Relaxed structures: CaTe

Hydrostatic pressure was applied to CaTe. The atoms and the lattice relaxed at each pressure.

CaTe (Pm-3m), unstable to distortion according to a learned potential, relaxed in HSE06 (VASP):
{"group": "Pm-3m", "cell": {"a": 3.917}, "sites": [["Ca", "1a", 0, 0, 0], ["Te", "1b", 0.5, 0.5, 0.5]]}

CaTe (Pm-3m), unstable to distortion according to a learned potential, relaxed in r2SCAN (VASP):
{"group": "Pm-3m", "cell": {"a": 3.923}, "sites": [["Ca", "1a", 0, 0, 0], ["Te", "1b", 0.5, 0.5, 0.5]]}

CaTe (Pm-3m), unstable to distortion according to a learned potential, relaxed in LDA (ABINIT):
{"group": "Pm-3m", "cell": {"a": 3.81}, "sites": [["Ca", "1a", 0, 0, 0], ["Te", "1b", 0.5, 0.5, 0.5]]}

CaTe (Pm-3m), unstable to distortion according to a learned potential, relaxed in MS-B86bl (VASP):
{"group": "Pm-3m", "cell": {"a": 3.952}, "sites": [["Ca", "1a", 0, 0, 0], ["Te", "1b", 0.5, 0.5, 0.5]]}

CaTe (Pm-3m), unstable to distortion according to a learned potential, relaxed in SCAN (GPAW):
{"group": "Pm-3m", "cell": {"a": 3.914}, "sites": [["Ca", "1a", 0, 0, 0], ["Te", "1b", 0.5, 0.5, 0.5]]}

CaTe (Pm-3m), unstable to distortion according to a learned potential, relaxed in r2SCAN50 (VASP):
{"group": "Pm-3m", "cell": {"a": 3.91}, "sites": [["Ca", "1a", 0, 0, 0], ["Te", "1b", 0.5, 0.5, 0.5]]}

CaTe (Pm-3m), at 0.5 GPa, relaxed in HSE06 (VASP):
{"group": "Pm-3m", "cell": {"a": 3.902}, "sites": [["Ca", "1a", 0, 0, 0], ["Te", "1b", 0.5, 0.5, 0.5]]}

CaTe (Pm-3m), at 0.5 GPa, relaxed in PBEsol (VASP):
{"group": "Pm-3m", "cell": {"a": 3.852}, "sites": [["Ca", "1a", 0, 0, 0], ["Te", "1b", 0.5, 0.5, 0.5]]}

CaTe (Pm-3m), at 0.5 GPa, relaxed in r2SCAN (VASP):
{"group": "Pm-3m", "cell": {"a": 3.908}, "sites": [["Ca", "1a", 0, 0, 0], ["Te", "1b", 0.5, 0.5, 0.5]]}

CaTe (Pm-3m), at 0.5 GPa, relaxed in LDA (ABINIT):
{"group": "Pm-3m", "cell": {"a": 3.798}, "sites": [["Ca", "1a", 0, 0, 0], ["Te", "1b", 0.5, 0.5, 0.5]]}

CaTe (Pm-3m), at 0.5 GPa, relaxed in MS-B86bl (VASP):
{"group": "Pm-3m", "cell": {"a": 3.937}, "sites": [["Ca", "1a", 0, 0, 0], ["Te", "1b", 0.5, 0.5, 0.5]]}

CaTe (Pm-3m), at 0.5 GPa, relaxed in SCAN (GPAW):
{"group": "Pm-3m", "cell": {"a": 3.899}, "sites": [["Ca", "1a", 0, 0, 0], ["Te", "1b", 0.5, 0.5, 0.5]]}

CaTe (Pm-3m), at 0.5 GPa, relaxed in r2SCAN50 (VASP):
{"group": "Pm-3m", "cell": {"a": 3.896}, "sites": [["Ca", "1a", 0, 0, 0], ["Te", "1b", 0.5, 0.5, 0.5]]}

CaTe (Pm-3m), at 1 GPa, relaxed in HSE06 (VASP):
{"group": "Pm-3m", "cell": {"a": 3.887}, "sites": [["Ca", "1a", 0, 0, 0], ["Te", "1b", 0.5, 0.5, 0.5]]}

CaTe (Pm-3m), at 1 GPa, relaxed in PBEsol (VASP):
{"group": "Pm-3m", "cell": {"a": 3.838}, "sites": [["Ca", "1a", 0, 0, 0], ["Te", "1b", 0.5, 0.5, 0.5]]}

CaTe (Pm-3m), at 1 GPa, relaxed in r2SCAN (VASP):
{"group": "Pm-3m", "cell": {"a": 3.894}, "sites": [["Ca", "1a", 0, 0, 0], ["Te", "1b", 0.5, 0.5, 0.5]]}

CaTe (Pm-3m), at 1 GPa, relaxed in LDA (ABINIT):
{"group": "Pm-3m", "cell": {"a": 3.785}, "sites": [["Ca", "1a", 0, 0, 0], ["Te", "1b", 0.5, 0.5, 0.5]]}

CaTe (Pm-3m), at 1 GPa, relaxed in MS-B86bl (VASP):
{"group": "Pm-3m", "cell": {"a": 3.922}, "sites": [["Ca", "1a", 0, 0, 0], ["Te", "1b", 0.5, 0.5, 0.5]]}

CaTe (Pm-3m), at 1 GPa, relaxed in SCAN (GPAW):
{"group": "Pm-3m", "cell": {"a": 3.885}, "sites": [["Ca", "1a", 0, 0, 0], ["Te", "1b", 0.5, 0.5, 0.5]]}

CaTe (Pm-3m), at 1 GPa, relaxed in r2SCAN50 (VASP):
{"group": "Pm-3m", "cell": {"a": 3.882}, "sites": [["Ca", "1a", 0, 0, 0], ["Te", "1b", 0.5, 0.5, 0.5]]}

CaTe (Pm-3m), at 1.5 GPa, relaxed in HSE06 (VASP):
{"group": "Pm-3m", "cell": {"a": 3.874}, "sites": [["Ca", "1a", 0, 0, 0], ["Te", "1b", 0.5, 0.5, 0.5]]}

CaTe (Pm-3m), at 1.5 GPa, relaxed in PBEsol (VASP):
{"group": "Pm-3m", "cell": {"a": 3.825}, "sites": [["Ca", "1a", 0, 0, 0], ["Te", "1b", 0.5, 0.5, 0.5]]}

CaTe (Pm-3m), at 1.5 GPa, relaxed in LDA (ABINIT):
{"group": "Pm-3m", "cell": {"a": 3.773}, "sites": [["Ca", "1a", 0, 0, 0], ["Te", "1b", 0.5, 0.5, 0.5]]}

CaTe (Pm-3m), at 1.5 GPa, relaxed in MS-B86bl (VASP):
{"group": "Pm-3m", "cell": {"a": 3.907}, "sites": [["Ca", "1a", 0, 0, 0], ["Te", "1b", 0.5, 0.5, 0.5]]}

CaTe (Pm-3m), at 1.5 GPa, relaxed in SCAN (GPAW):
{"group": "Pm-3m", "cell": {"a": 3.871}, "sites": [["Ca", "1a", 0, 0, 0], ["Te", "1b", 0.5, 0.5, 0.5]]}

CaTe (Pm-3m), at 1.5 GPa, relaxed in r2SCAN50 (VASP):
{"group": "Pm-3m", "cell": {"a": 3.869}, "sites": [["Ca", "1a", 0, 0, 0], ["Te", "1b", 0.5, 0.5, 0.5]]}
